Relaxed structures: TiTaSnS6

In TiTaSnS6 at 4 GPa, every S atom was replaced by Se or Te. Each began in the structure of TiTaSnS6, and the atoms and the lattice relaxed at 4 GPa within its symmetry.

TiTaSnSe6 (P3m1), at 4 GPa, relaxed in PBE+D3(BJ) (VASP):
{"group": "P3m1", "cell": {"a": 3.537, "c": 17.259}, "sites": [["Se", "1b", "1/3", "2/3", 0.0855], ["Se", "1b", "1/3", "2/3", 0.4289], ["Se", "1b", "1/3", "2/3", 0.764], ["Se", "1c", "2/3", "1/3", 0.2343], ["Se", "1c", "2/3", "1/3", 0.577], ["Se", "1c", "2/3", "1/3", 0.9103], ["Sn", "1a", 0, 0, 0.3313], ["Ta", "1a", 0, 0, 0.6705], ["Ti", "1a", 0, 0, 0.9981]]}

TiTaSnTe6 (P3m1), at 4 GPa, relaxed in PBE+D3(BJ) (VASP):
{"group": "P3m1", "cell": {"a": 3.672, "c": 19.18}, "sites": [["Sn", "1a", 0, 0, 0.3312], ["Ta", "1a", 0, 0, 0.6725], ["Te", "1b", "1/3", "2/3", 0.0852], ["Te", "1b", "1/3", "2/3", 0.4377], ["Te", "1b", "1/3", "2/3", 0.7661], ["Te", "1c", "2/3", "1/3", 0.2262], ["Te", "1c", "2/3", "1/3", 0.5782], ["Te", "1c", "2/3", "1/3", 0.9069], ["Ti", "1a", 0, 0, 0.996]]}
